Relaxed structures: Cu2CdSnS4

In Cu2CdSnS4, one Sn atom in 4 was replaced by Ga, Pb or Bi. All runs used one cell of 32 atoms, in which the atoms and the lattice relaxed.

Ga substituting for Sn in Cu2CdSnS4 (I-42m), 1 in 4, relaxed in r2SCAN (VASP):
{"group": "I-4m2", "cell": {"a": 7.837, "c": 21.737}, "sites": [["Cd", "4e", 0, 0, 0.2486], ["Cd", "4f", 0, 0.5, 0.0023], ["Cu", "16j", 0.2444, 0.2477, 0.3773], ["Ga", "2b", 0, 0, 0.5], ["S", "8i", 0, 0.2304, 0.4346], ["S", "8i", 0, 0.2421, 0.93], ["S", "8i", 0, 0.2573, 0.68], ["S", "8i", 0, 0.2602, 0.1789], ["Sn", "2a", 0, 0, 0], ["Sn", "2c", 0, 0.5, 0.25], ["Sn", "2d", 0, 0.5, 0.75]]}

Ga substituting for Sn in Cu2CdSnS4 (I-42m), 1 in 4, relaxed in PBEsol (VASP):
{"group": "I-4m2", "cell": {"a": 7.766, "c": 21.646}, "sites": [["Cd", "4e", 0, 0, 0.2487], ["Cd", "4f", 0, 0.5, 0.0022], ["Cu", "16j", 0.2449, 0.2481, 0.3772], ["Ga", "2b", 0, 0, 0.5], ["S", "8i", 0, 0.2317, 0.434], ["S", "8i", 0, 0.2442, 0.9292], ["S", "8i", 0, 0.2552, 0.6791], ["S", "8i", 0, 0.2581, 0.178], ["Sn", "2a", 0, 0, 0], ["Sn", "2c", 0, 0.5, 0.25], ["Sn", "2d", 0, 0.5, 0.75]]}

Pb substituting for Sn in Cu2CdSnS4 (I-42m), 1 in 4, relaxed in r2SCAN (VASP):
{"group": "I-4m2", "cell": {"a": 7.924, "c": 21.857}, "sites": [["Cd", "4e", 0, 0, 0.2541], ["Cd", "4f", 0, 0.5, 0.0013], ["Cu", "16j", 0.2455, 0.2495, 0.1257], ["Pb", "2b", 0, 0, 0.5], ["S", "8i", 0, 0.2412, 0.9306], ["S", "8i", 0, 0.2518, 0.4254], ["S", "8i", 0, 0.2545, 0.1825], ["S", "8i", 0, 0.2623, 0.6791], ["Sn", "2a", 0, 0, 0], ["Sn", "2c", 0, 0.5, 0.25], ["Sn", "2d", 0, 0.5, 0.75]]}

Pb substituting for Sn in Cu2CdSnS4 (I-42m), 1 in 4, relaxed in PBEsol (VASP):
{"group": "I-4m2", "cell": {"a": 7.855, "c": 21.725}, "sites": [["Cd", "4e", 0, 0, 0.2533], ["Cd", "4f", 0, 0.5, 0.0011], ["Cu", "16j", 0.2466, 0.249, 0.1256], ["Pb", "2b", 0, 0, 0.5], ["S", "8i", 0, 0.2433, 0.9296], ["S", "8i", 0, 0.2528, 0.4251], ["S", "8i", 0, 0.2531, 0.1813], ["S", "8i", 0, 0.2597, 0.6784], ["Sn", "2a", 0, 0, 0], ["Sn", "2c", 0, 0.5, 0.25], ["Sn", "2d", 0, 0.5, 0.75]]}

Bi substituting for Sn in Cu2CdSnS4 (I-42m), 1 in 4, relaxed in r2SCAN (VASP):
{"group": "I-4m2", "cell": {"a": 7.931, "c": 21.925}, "sites": [["Bi", "2b", 0, 0, 0.5], ["Cd", "4e", 0, 0, 0.2551], ["Cd", "4f", 0, 0.5, 0.0011], ["Cu", "16j", 0.2453, 0.2485, 0.1261], ["S", "8i", 0, 0.2412, 0.9306], ["S", "8i", 0, 0.2529, 0.1835], ["S", "8i", 0, 0.2573, 0.4238], ["S", "8i", 0, 0.2633, 0.6789], ["Sn", "2a", 0, 0, 0], ["Sn", "2c", 0, 0.5, 0.25], ["Sn", "2d", 0, 0.5, 0.75]]}

Bi substituting for Sn in Cu2CdSnS4 (I-42m), 1 in 4, relaxed in PBEsol (VASP):
{"group": "I-4m2", "cell": {"a": 7.857, "c": 21.825}, "sites": [["Bi", "2b", 0, 0, 0.5], ["Cd", "4e", 0, 0, 0.2545], ["Cd", "4f", 0, 0.5, 0.0008], ["Cu", "16j", 0.2464, 0.2479, 0.126], ["S", "8i", 0, 0.2433, 0.9297], ["S", "8i", 0, 0.2513, 0.1823], ["S", "8i", 0, 0.2589, 0.4235], ["S", "8i", 0, 0.2608, 0.6781], ["Sn", "2a", 0, 0, 0], ["Sn", "2c", 0, 0.5, 0.25], ["Sn", "2d", 0, 0.5, 0.75]]}
